Computed properties of C4H4BI3N2 (P-1)

This crystal was modelled from C4H4GaI3N2 (P-1) by replacing Ga by B.

Method
Our DFT code relaxed the cell in r2SCAN+D3(BJ), with our DFT code's soft PAW datasets, plane waves to 500 eV, Gaussian smearing of 0.02 eV. That geometry also served for the hybrid HSE06+D3(BJ) (our DFT code). A copy was also relaxed with rVV10 (our DFT code).

Computing times, on virtual CPUs of a shared AMD EPYC server
Method | k-points | One run
r2SCAN+D3(BJ) (our DFT code) | 3×3×3 | 1.7 min on 1 CPU
r2SCAN+D3(BJ) (VASP) | 3×3×3 | not given
rVV10 (our DFT code) | 3×3×3 | 80 s on 1 CPU
r2SCAN+rVV10 (our DFT code) | 3×3×3 | 36 s on 2 CPUs
HSEsol+SOC (our DFT code) | 2×2×2 | 2.1 min on 6 CPUs
HSE06+D3(BJ) (our DFT code) | 3×3×3 | 69 s on 4 CPUs
One run is the wall time to compute the 28-atom cell from scratch, at fixed geometry with those k-points, plus any analysis of its bands, orbitals and charges, which differs between methods. Semilocal runs correct the energies, forces and stresses of HSE06+D3(BJ) (our DFT code) for a coarse k-mesh, and a single run's time leaves them out.

Spin-orbit coupling is left out of the properties listed below, though the crystal holds I. The formation energy's elemental references include diamond-cubic C and the I2 molecule. The HSE06+D3(BJ) k-mesh is coarse, which can put its gap about 0.05 eV off.

Properties
Property | r2SCAN+D3(BJ) | HSE06+D3(BJ) | rVV10
Band gap (eV) | 1.74 | 2.50 | 1.32
Formation energy (eV/atom) | −0.162 | n/a | −0.185
Volume per atom (Å³) | 17.21 | n/a | 16.90
Harmonic-mean electron mass (m_e) | n/a | 3.522 | n/a

In r2SCAN+D3(BJ) the gap is nearly direct; the valence edge is mainly I p; the conduction edge is mainly N p and C p.

Stability
At 0 K, rVV10 finds no imaginary vibration at the zone centre.

Structure
The crystal is triclinic, P-1 (No. 2), with a = 6.831 Å, b = 9.001 Å, c = 9.098 Å, α = 118.5°, β = 96.2°, γ = 95.5°. Its sites are H 2i (0.386, 0.081, 0.636), 2i (0.562, 0.058, 0.187), 2i (0.044, 0.214, 0.111), 2i (0.018, 0.654, 0.070); C 2i (0.309, 0.109, 0.741), 2i (0.337, 0.033, 0.842), 2i (0.120, 0.182, 0.005), 2i (0.086, 0.258, 0.906); N 2i (0.181, 0.222, 0.773), 2i (0.244, 0.069, 0.973); B 2i (0.146, 0.317, 0.667); I 2i (0.661, 0.423, 0.177), 2i (0.231, 0.176, 0.410), 2i (0.175, 0.655, 0.369).